WMo2TaO8 (P2/m)

WMo2TaO8 was derived from WTi2VO8 (P2/m; itself made from TiO2 by substitution) by replacing Ti by Mo, then replacing V by Ta.

VASP relaxed the cell in r2SCAN, with PBE PAW potentials (O, Mo_sv, Ta_pv, W_sv), a 520 eV cutoff, Gaussian smearing of 0.1 eV. A copy was also relaxed with the machine-learned potential PET-MAD-S 1.6.

Computing times, on virtual CPUs of a shared Intel Xeon server
Method | k-points | One run
r2SCAN (VASP) | 6×11×3 | not given
PET-MAD-S 1.6 | n/a | 1.4 s on 1 CPU
PBEsol+DMFT (w2dynamics) | 12×8×4 | 18 min on 8 CPUs
One run is the wall time to compute the 12-atom cell from scratch, at fixed geometry with those k-points, plus any analysis of its bands, orbitals and charges, which differs between methods. DMFT's k-points and times are for primitive cells, which can have fewer atoms, and one run covers its bands and all the iterations of its loop.

The density of states is a broadened average over interpolated bands, and can be 20% or more from the value at the Fermi level itself.

Method | Formation energy (eV/atom) | Volume per atom (Å³) | Bulk modulus (GPa) | Density of states within 0.4 eV of E_F (states/eV per atom)
r2SCAN | −2.237 | 11.25 | n/a | 0.42
PET-MAD-S 1.6 | n/a | 11.20 | 266 | n/a

It has no band gap in r2SCAN, and the states at the Fermi level are mainly Mo d. Dynamical mean-field theory (PBEsol+DMFT in w2dynamics; U = 3.7 eV and J = 0.53 eV on Mo d; a static U of 8 eV on O p) describes the paramagnet at 600 K. Such results depend on U and J, and some true Mott insulators stay metals. The paramagnet is a Fermi liquid. It has a mass enhancement of 1.5 and no large unscreened d moment.

At 0 K, PET-MAD-S 1.6 finds it unstable, with imaginary vibration in a supercell of 48 atoms (down to 439i cm⁻¹).

The crystal is monoclinic, P2/m (No. 10), with a = 4.944 Å, b = 2.769 Å, c = 9.867 Å, β = 90.0°. Its sites are O 2n (0.290, 1/2, 0.359), 2m (0.217, 0, 0.106), 2m (0.208, 0, 0.608), 2n (0.723, 1/2, 0.140); Mo 2m (0.499, 0, 0.248); Ta 1f (0, 1/2, 1/2); W 1b (0, 1/2, 0).